Relaxed structures: VNi2

A uniaxial stress strained VNi2 along [100]. Positive strain is tensile. The atoms and the rest of the lattice relaxed, so that the only stress is the imposed one.

VNi2 (Immm), +1.5% uniaxial strain along [100], relaxed in PBEsol (VASP):
{"group": "Immm", "cell": {"a": 2.535, "b": 3.477, "c": 7.519}, "sites": [["Ni", "4i", 0, 0, 0.3325], ["V", "2a", 0, 0, 0]]}

VNi2 (Immm), +3% uniaxial strain along [100], relaxed in PBEsol (VASP):
{"group": "Immm", "cell": {"a": 2.572, "b": 3.433, "c": 7.531}, "sites": [["Ni", "4i", 0, 0, 0.3329], ["V", "2a", 0, 0, 0]]}

VNi2 (Immm), +4.5% uniaxial strain along [100], relaxed in PBEsol (VASP):
{"group": "Immm", "cell": {"a": 2.61, "b": 3.39, "c": 7.54}, "sites": [["Ni", "4i", 0, 0, 0.3333], ["V", "2a", 0, 0, 0]]}

VNi2 (Immm), +4.5% uniaxial strain along [100], other dimensions held, relaxed in PBEsol (VASP):
{"group": "Immm", "cell": {"a": 2.61, "b": 3.518, "c": 7.505}, "sites": [["Ni", "4i", 0, 0, 0.3324], ["V", "2a", 0, 0, 0]]}
